Relaxed structures: Ba2MnMoO6

The amount of Rb in Ba2MnMoO6 was varied, by putting it in place of one Ba atom in cells of 40 and 20 atoms. In each cell the atoms and the lattice relaxed.

Rb substituting for Ba in Ba2MnMoO6 (Fm-3m), 12.5% Rb, spin-polarized, relaxed in r2SCAN (VASP):
{"group": "P-43m", "cell": {"a": 8.14}, "sites": [["Ba", "1a", 0, 0, 0], ["Ba", "3c", 0, 0.5, 0.5], ["Ba", "3d", 0, 0, 0.5], ["Mn", "4e", 0.251, 0.251, 0.251], ["Mo", "4e", 0.2512, 0.2512, 0.7488], ["O", "12i", 0.0116, 0.2493, 0.7507], ["O", "12i", 0.2462, 0.2462, 0.5137], ["Rb", "1b", 0.5, 0.5, 0.5]]}

Rb substituting for Ba in Ba2MnMoO6 (Fm-3m), 12.5% Rb, spin-polarized, relaxed in PBEsol (VASP) (doubtful):
{"group": "P-43m", "cell": {"a": 7.942}, "sites": [["Ba", "1a", 0, 0, 0], ["Ba", "3c", 0, 0.5, 0.5], ["Ba", "3d", 0, 0, 0.5], ["Mn", "4e", 0.2503, 0.2503, 0.2503], ["Mo", "4e", 0.2516, 0.2516, 0.7484], ["O", "12i", 0.0033, 0.2498, 0.7502], ["O", "12i", 0.2472, 0.2472, 0.5042], ["Rb", "1b", 0.5, 0.5, 0.5]]}

Rb substituting for Ba in Ba2MnMoO6 (Fm-3m), 25% Rb, spin-polarized, relaxed in r2SCAN (VASP):
{"group": "P-4m2", "cell": {"a": 5.637, "c": 8.389}, "sites": [["Ba", "1b", 0.5, 0.5, 0], ["Ba", "1c", 0.5, 0.5, 0.5], ["Ba", "1d", 0, 0, 0.5], ["Mn", "2g", 0, 0.5, 0.7491], ["Mo", "2g", 0, 0.5, 0.2479], ["O", "2g", 0, 0.5, 0.0244], ["O", "2g", 0, 0.5, 0.4809], ["O", "8l", 0.2465, 0.259, 0.2543], ["Rb", "1a", 0, 0, 0]]}

Rb substituting for Ba in Ba2MnMoO6 (Fm-3m), 25% Rb, spin-polarized, relaxed in PBEsol (VASP) (doubtful):
{"group": "P-4m2", "cell": {"a": 5.599, "c": 7.906}, "sites": [["Ba", "1b", 0.5, 0.5, 0], ["Ba", "1c", 0.5, 0.5, 0.5], ["Ba", "1d", 0, 0, 0.5], ["Mn", "2g", 0, 0.5, 0.7504], ["Mo", "2g", 0, 0.5, 0.2464], ["O", "2g", 0, 0.5, 0.0037], ["O", "2g", 0, 0.5, 0.4981], ["O", "8l", 0.2492, 0.256, 0.2527], ["Rb", "1a", 0, 0, 0]]}
